Crystal record: Th3FePt2Pb3 (P-6)

Th3FePt2Pb3 was built from ThCoSn (P-62m) by replacing Sn by Pb, then replacing Co by Pt, then replacing 33.3% of the Pt by Fe in an ordered pattern.

Method
Structure relaxed by r2SCAN in our DFT code. Also run on that structure: rev-vdW-DF2 (VASP). Relaxed separately: PBEsol (our DFT code) and the machine-learned potential SevenNet-0.

Computing times, on virtual CPUs of a shared Intel Xeon (Granite Rapids) server
Method | k-points | One run
r2SCAN (our DFT code) | 5×5×8 | 3.4 min on 1 CPU
r2SCAN (VASP) | 5×5×8 | not given
PBEsol (our DFT code) | 5×5×8 | 2.2 min on 1 CPU
rev-vdW-DF2 (VASP) | 5×5×8 | not given
r2SCAN (our DFT code, second run) | 5×5×8 | 2.2 min on 1 CPU
SevenNet-0 | n/a | under 1 s on 1 CPU
One run is the wall time to compute the 9-atom cell from scratch, at fixed geometry with those k-points, plus any analysis of its bands, orbitals and charges, which differs between methods.

The properties listed below are for a state with no moment on Fe. The density of states is a broadened average over interpolated bands, and can be 20% or more from the value at the Fermi level itself.

Structure
data_Th3FePt2Pb3
_symmetry_space_group_name_H-M 'P-6'
_symmetry_Int_Tables_number 174
_cell_length_a 7.619
_cell_length_b 7.619
_cell_length_c 4.234
_cell_angle_alpha 90
_cell_angle_beta 90
_cell_angle_gamma 120
loop_
_atom_site_label
_atom_site_fract_x
_atom_site_fract_y
_atom_site_fract_z
Fe1 0.3333 0.6667 0
Pt1 0 0 0.5
Pt2 0.6667 0.3333 0
Pb1 0.0086 0.2675 0
Th1 0.0113 0.5971 0.5

Stability
At 0 K, SevenNet-0 finds it unstable, with imaginary vibration at the zone centre (down to 91i cm⁻¹). Its r2SCAN energy of mixing from ThPtPb and ThFePb in the P-62m structure is +38 meV/atom.

Properties
Property | Method and value
Formation energy (eV/atom) | r2SCAN gives −0.539, PBEsol gives −0.533, SevenNet-0 gives −0.535
Volume per atom (Å³) | r2SCAN gives 23.65, PBEsol gives 22.95, SevenNet-0 gives 24.00
Density of states within 0.4 eV of E_F (states/eV per atom) | r2SCAN gives 0.62, PBEsol gives 0.67, rev-vdW-DF2 gives 0.69

It has no band gap in r2SCAN.